Crystal record: GeSi7C8 (P3m1)

GeSi7C8 was derived from SnSi7C8 (P3m1; itself made from SiC by substitution) by replacing Sn by Ge.

PBE: plane-wave DFT (VASP), gave the structure
HSE06@PBE: hybrid DFT (GPAW), at the PBE geometry
PET-OMAD-S: machine-learned potential, relaxed for itself

Computing times, on virtual CPUs of a shared server
Method | k-points | One run
PBE (VASP) | 11×11×2 | not given
HSE06@PBE (GPAW) | 6×6×1 | 2.3 min on 2 CPUs
PET-OMAD-S | n/a | under 1 s on 1 CPU
One run is the wall time to compute the 16-atom cell from scratch, at fixed geometry with those k-points, plus any analysis of its bands, orbitals and charges, which differs between methods.

The formation energy's elemental references include diamond-cubic C.

Trigonal, P3m1 (No. 156), with a = 3.114 Å, c = 20.392 Å
C 1c (2/3, 1/3, 0.3734), 1b (1/3, 2/3, 0.1254), 1a (0, 0, 0.2497), 1a (0, 0, 0.0017), 1c (2/3, 1/3, 0.8773), 1b (1/3, 2/3, 0.6210), 1a (0, 0, 0.7545), 1a (0, 0, 0.4978)
Si 1c (2/3, 1/3, 0.4669), 1b (1/3, 2/3, 0.2188), 1a (0, 0, 0.3429), 1a (0, 0, 0.0948), 1c (2/3, 1/3, 0.9707), 1a (0, 0, 0.8469), 1a (0, 0, 0.5910)
Ge 1b (1/3, 2/3, 0.7194)

Property | Method and value
Band gap (eV) | PBE gives 1.97, HSE06@PBE gives 2.89
Formation energy (eV/atom) | PBE gives −0.184, PET-OMAD-S gives −0.183
Volume per atom (Å³) | PBE gives 10.70, PET-OMAD-S gives 10.54
Bulk modulus (GPa) | PET-OMAD-S gives 209
Harmonic-mean electron mass (m_e) | PBE gives 0.361

In PBE the gap is indirect; the valence edge is mainly C p; the conduction edge is mainly C s and Si p. The tight-binding model GFN1-xTB disagrees on the harmonic-mean electron mass, giving 0.600 m_e.

At 0 K, PET-OMAD-S finds no imaginary vibration in a supercell of 64 atoms.